Relaxed structures: Ba3OS2

One point defect at a time was put into Ba3OS2: O vacancy; S vacancy; Ba vacancy (next to 6 S). The perfect cell has 24 atoms. Its lattice was held, and the atoms relaxed.

Ba3OS2 (P-3m1), relaxed in r2SCAN (VASP):
{"group": "P-3m1", "cell": {"a": 4.313, "c": 10.665}, "sites": [["Ba", "1a", 0, 0, 0], ["Ba", "2d", "1/3", "2/3", 0.3623], ["O", "1b", 0, 0, 0.5], ["S", "2d", "1/3", "2/3", 0.8187]]}

Ba3OS2 (P-3m1), relaxed in PBEsol (Quantum ESPRESSO):
{"group": "P-3m1", "cell": {"a": 4.264, "c": 10.574}, "sites": [["Ba", "1a", 0, 0, 0], ["Ba", "2d", "1/3", "2/3", 0.3618], ["O", "1b", 0, 0, 0.5], ["S", "2d", "1/3", "2/3", 0.8191]]}

A neutral O vacancy in Ba3OS2 (P-3m1), 24-atom cell, spin-polarized, relaxed in r2SCAN (VASP):
{"group": "P-3m1", "cell": {"a": 8.626, "c": 10.665}, "sites": [["Ba", "1a", 0, 0, 0], ["Ba", "2d", "1/3", "2/3", 0.6427], ["Ba", "3e", 0, 0.5, 0], ["Ba", "6i", 0.176, 0.352, 0.3571], ["O", "3f", 0, 0.5, 0.5], ["S", "2d", "1/3", "2/3", 0.1763], ["S", "6i", 0.1655, 0.3309, 0.8162]]}

A neutral O vacancy in Ba3OS2 (P-3m1), 24-atom cell, spin-polarized, relaxed in PBEsol (Quantum ESPRESSO):
{"group": "P-3m1", "cell": {"a": 8.529, "c": 10.574}, "sites": [["Ba", "1a", 0, 0, 0], ["Ba", "2d", "1/3", "2/3", 0.6429], ["Ba", "3e", 0, 0.5, 0], ["Ba", "6i", 0.1757, 0.3515, 0.3564], ["O", "3f", 0, 0.5, 0.5], ["S", "2d", "1/3", "2/3", 0.1762], ["S", "6i", 0.1654, 0.3308, 0.8165]]}

A neutral S vacancy in Ba3OS2 (P-3m1), 24-atom cell, spin-polarized, relaxed in r2SCAN (VASP):
{"group": "P3m1", "cell": {"a": 8.626, "c": 10.665}, "sites": [["Ba", "1a", 0, 0, 0.3615], ["Ba", "1b", "1/3", "2/3", 0.9997], ["Ba", "1c", "2/3", "1/3", 0.6382], ["Ba", "3d", 0.1704, 0.3407, 0.6329], ["Ba", "3d", 0.3369, 0.1684, 0.0029], ["Ba", "3d", 0.5014, 0.0028, 0.3595], ["O", "1b", "1/3", "2/3", 0.5112], ["O", "3d", 0.3297, 0.1649, 0.5024], ["S", "1c", "2/3", "1/3", 0.1789], ["S", "3d", 0.1665, 0.3329, 0.1806], ["S", "3d", 0.5004, 0.0008, 0.8189]]}

A neutral S vacancy in Ba3OS2 (P-3m1), 24-atom cell, spin-polarized, relaxed in PBEsol (Quantum ESPRESSO):
{"group": "P3m1", "cell": {"a": 8.529, "c": 10.574}, "sites": [["Ba", "1a", 0, 0, 0.3609], ["Ba", "1b", "1/3", "2/3", 0.9996], ["Ba", "1c", "2/3", "1/3", 0.6387], ["Ba", "3d", 0.1705, 0.3409, 0.6333], ["Ba", "3d", 0.337, 0.1685, 0.0031], ["Ba", "3d", 0.5015, 0.0029, 0.3589], ["O", "1b", "1/3", "2/3", 0.5119], ["O", "3d", 0.3296, 0.1648, 0.5025], ["S", "1c", "2/3", "1/3", 0.1782], ["S", "3d", 0.1664, 0.3329, 0.1802], ["S", "3d", 0.5004, 0.0009, 0.8193]]}

A neutral Ba vacancy (next to 6 S) in Ba3OS2 (P-3m1), 24-atom cell, spin-polarized, relaxed in r2SCAN (VASP):
{"group": "P-3m1", "cell": {"a": 8.626, "c": 10.665}, "sites": [["Ba", "2d", "1/3", "2/3", 0.6262], ["Ba", "3e", 0, 0.5, 0], ["Ba", "6i", 0.1644, 0.3288, 0.3579], ["O", "1b", 0, 0, 0.5], ["O", "3f", 0, 0.5, 0.5], ["S", "2d", "1/3", "2/3", 0.1823], ["S", "6i", 0.1746, 0.3491, 0.8107]]}

A neutral Ba vacancy (next to 6 S) in Ba3OS2 (P-3m1), 24-atom cell, spin-polarized, relaxed in PBEsol (Quantum ESPRESSO):
{"group": "P-3m1", "cell": {"a": 8.529, "c": 10.574}, "sites": [["Ba", "2d", "1/3", "2/3", 0.6265], ["Ba", "3e", 0, 0.5, 0], ["Ba", "6i", 0.1642, 0.3284, 0.3572], ["O", "1b", 0, 0, 0.5], ["O", "3f", 0, 0.5, 0.5], ["S", "2d", "1/3", "2/3", 0.1817], ["S", "6i", 0.1752, 0.3503, 0.8111]]}
